Relaxed structures: TiCoCuAl

In TiCoCuAl, every Al atom was replaced by Ni or Ir. Each began in the structure of TiCoCuAl, and the atoms and the lattice relaxed within its symmetry.

TiCoCuAl (F-43m), relaxed in PBEsol (our DFT code):
{"group": "F-43m", "cell": {"a": 5.858}, "sites": [["Al", "4b", 0, 0, 0.5], ["Co", "4c", 0.25, 0.25, 0.25], ["Cu", "4d", 0.25, 0.25, 0.75], ["Ti", "4a", 0, 0, 0]]}

TiCoCuAl (F-43m), relaxed in LDA (Quantum ESPRESSO):
{"group": "F-43m", "cell": {"a": 5.795}, "sites": [["Al", "4b", 0, 0, 0.5], ["Co", "4c", 0.25, 0.25, 0.25], ["Cu", "4d", 0.25, 0.25, 0.75], ["Ti", "4a", 0, 0, 0]]}

TiCoCuAl (F-43m), relaxed in revTPSS (VASP):
{"group": "F-43m", "cell": {"a": 5.863}, "sites": [["Al", "4b", 0, 0, 0.5], ["Co", "4c", 0.25, 0.25, 0.25], ["Cu", "4d", 0.25, 0.25, 0.75], ["Ti", "4a", 0, 0, 0]]}

TiCoCuAl (F-43m), relaxed in HSE06 (our DFT code):
{"group": "F-43m", "cell": {"a": 5.876}, "sites": [["Al", "4b", 0, 0, 0.5], ["Co", "4c", 0.25, 0.25, 0.25], ["Cu", "4d", 0.25, 0.25, 0.75], ["Ti", "4a", 0, 0, 0]]}

TiCoCuNi (F-43m), unstable to distortion according to a learned potential, relaxed in PBEsol (our DFT code):
{"group": "F-43m", "cell": {"a": 5.719}, "sites": [["Co", "4c", 0.25, 0.25, 0.25], ["Cu", "4d", 0.25, 0.25, 0.75], ["Ni", "4b", 0, 0, 0.5], ["Ti", "4a", 0, 0, 0]]}

TiCoCuNi (F-43m), unstable to distortion according to a learned potential, relaxed in LDA (Quantum ESPRESSO):
{"group": "F-43m", "cell": {"a": 5.653}, "sites": [["Co", "4c", 0.25, 0.25, 0.25], ["Cu", "4d", 0.25, 0.25, 0.75], ["Ni", "4b", 0, 0, 0.5], ["Ti", "4a", 0, 0, 0]]}

TiCoCuNi (F-43m), unstable to distortion according to a learned potential, relaxed in revTPSS (VASP):
{"group": "F-43m", "cell": {"a": 5.72}, "sites": [["Co", "4c", 0.25, 0.25, 0.25], ["Cu", "4d", 0.25, 0.25, 0.75], ["Ni", "4b", 0, 0, 0.5], ["Ti", "4a", 0, 0, 0]]}

TiCoCuNi (F-43m), unstable to distortion according to a learned potential, relaxed in HSE06 (our DFT code) (doubtful: a missing or small moment may come from starting with too little spin, or none):
{"group": "F-43m", "cell": {"a": 5.746}, "sites": [["Co", "4c", 0.25, 0.25, 0.25], ["Cu", "4d", 0.25, 0.25, 0.75], ["Ni", "4b", 0, 0, 0.5], ["Ti", "4a", 0, 0, 0]]}

TiCoCuIr (F-43m), spin-polarized, unstable to distortion according to a learned potential, relaxed in r2SCAN (our DFT code) (doubtful):
{"group": "F-43m", "cell": {"a": 5.955}, "sites": [["Co", "4c", 0.25, 0.25, 0.25], ["Cu", "4d", 0.25, 0.25, 0.75], ["Ir", "4b", 0, 0, 0.5], ["Ti", "4a", 0, 0, 0]]}

TiCoCuIr (F-43m), spin-polarized, unstable to distortion according to a learned potential, relaxed in PBEsol (our DFT code):
{"group": "F-43m", "cell": {"a": 5.89}, "sites": [["Co", "4c", 0.25, 0.25, 0.25], ["Cu", "4d", 0.25, 0.25, 0.75], ["Ir", "4b", 0, 0, 0.5], ["Ti", "4a", 0, 0, 0]]}

TiCoCuIr (F-43m), spin-polarized, unstable to distortion according to a learned potential, relaxed in LDA (Quantum ESPRESSO):
{"group": "F-43m", "cell": {"a": 5.832}, "sites": [["Co", "4c", 0.25, 0.25, 0.25], ["Cu", "4d", 0.25, 0.25, 0.75], ["Ir", "4b", 0, 0, 0.5], ["Ti", "4a", 0, 0, 0]]}

TiCoCuIr (F-43m), spin-polarized, unstable to distortion according to a learned potential, relaxed in revTPSS (VASP):
{"group": "F-43m", "cell": {"a": 5.909}, "sites": [["Co", "4c", 0.25, 0.25, 0.25], ["Cu", "4d", 0.25, 0.25, 0.75], ["Ir", "4b", 0, 0, 0.5], ["Ti", "4a", 0, 0, 0]]}

TiCoCuNi (F-43m), held on the lattice of TiCoCuAl, spin-polarized, relaxed in r2SCAN (our DFT code) (doubtful):
{"group": "F-43m", "cell": {"a": 5.879}, "sites": [["Co", "4c", 0.25, 0.25, 0.25], ["Cu", "4d", 0.25, 0.25, 0.75], ["Ni", "4b", 0, 0, 0.5], ["Ti", "4a", 0, 0, 0]]}

TiCoCuNi (F-43m), held on the lattice of TiCoCuAl, spin-polarized, relaxed in PBEsol (our DFT code):
{"group": "F-43m", "cell": {"a": 5.858}, "sites": [["Co", "4c", 0.25, 0.25, 0.25], ["Cu", "4d", 0.25, 0.25, 0.75], ["Ni", "4b", 0, 0, 0.5], ["Ti", "4a", 0, 0, 0]]}

TiCoCuNi (F-43m), held on the lattice of TiCoCuAl, spin-polarized, relaxed in LDA (Quantum ESPRESSO):
{"group": "F-43m", "cell": {"a": 5.795}, "sites": [["Co", "4c", 0.25, 0.25, 0.25], ["Cu", "4d", 0.25, 0.25, 0.75], ["Ni", "4b", 0, 0, 0.5], ["Ti", "4a", 0, 0, 0]]}

TiCoCuNi (F-43m), held on the lattice of TiCoCuAl, spin-polarized, relaxed in revTPSS (VASP):
{"group": "F-43m", "cell": {"a": 5.863}, "sites": [["Co", "4c", 0.25, 0.25, 0.25], ["Cu", "4d", 0.25, 0.25, 0.75], ["Ni", "4b", 0, 0, 0.5], ["Ti", "4a", 0, 0, 0]]}
